Relaxed structures: TiPt

Films of TiPt with (001) faces were cut to different thicknesses. Each has the bulk's composition, and bare surfaces. Indices refer to the conventional cell of the ordered crystal (Pmma). On the hexagonal axes of the simpler crystal in which Ti and Pt aren't told apart, (001) is of the type {10-10}. The in-plane lattice was held at the bulk's, and all atoms relaxed.

The (001) surface of TiPt (Pmma), 4.8 Å film, relaxed in PBEsol (VASP):
4
Lattice="4.5694 0 0 0 2.7405 0 0 0 15.9305" pbc="T T F"
Ti 1.142 1.37 6.676
Pt 3.427 0 7.006
Pt 1.142 0 8.924
Ti 3.427 1.37 9.254

The (001) surface of TiPt (Pmma), 9.6 Å film, relaxed in PBEsol (VASP):
8
Lattice="4.5694 0 0 0 2.7405 0 0 0 20.7514" pbc="T T F"
Ti 1.142 1.37 6.606
Pt 3.427 0 7.049
Pt 1.142 0 8.896
Ti 3.427 1.37 9.368
Ti 1.142 1.37 11.383
Pt 3.427 0 11.856
Pt 1.142 0 13.702
Ti 3.427 1.37 14.145

The (001) surface of TiPt (Pmma), 14.5 Å film, relaxed in PBEsol (VASP):
12
Lattice="4.5694 0 0 0 2.7405 0 0 0 25.5723" pbc="T T F"
Ti 1.142 1.37 6.606
Pt 3.427 0 7.049
Pt 1.142 0 8.888
Ti 3.427 1.37 9.377
Ti 1.142 1.37 11.335
Pt 3.427 0 11.879
Pt 1.142 0 13.694
Ti 3.427 1.37 14.238
Ti 1.142 1.37 16.195
Pt 3.427 0 16.684
Pt 1.142 0 18.524
Ti 3.427 1.37 18.967

The (001) surface of TiPt (Pmma), 19.3 Å film, relaxed in PBEsol (VASP):
16
Lattice="4.5694 0 0 0 2.7405 0 0 0 30.3933" pbc="T T F"
Ti 1.142 1.37 6.603
Pt 3.427 0 7.049
Pt 1.142 0 8.886
Ti 3.427 1.37 9.38
Ti 1.142 1.37 11.332
Pt 3.427 0 11.88
Pt 1.142 0 13.688
Ti 3.427 1.37 14.253
Ti 1.142 1.37 16.141
Pt 3.427 0 16.705
Pt 1.142 0 18.513
Ti 3.427 1.37 19.061
Ti 1.142 1.37 21.013
Pt 3.427 0 21.508
Pt 1.142 0 23.345
Ti 3.427 1.37 23.79
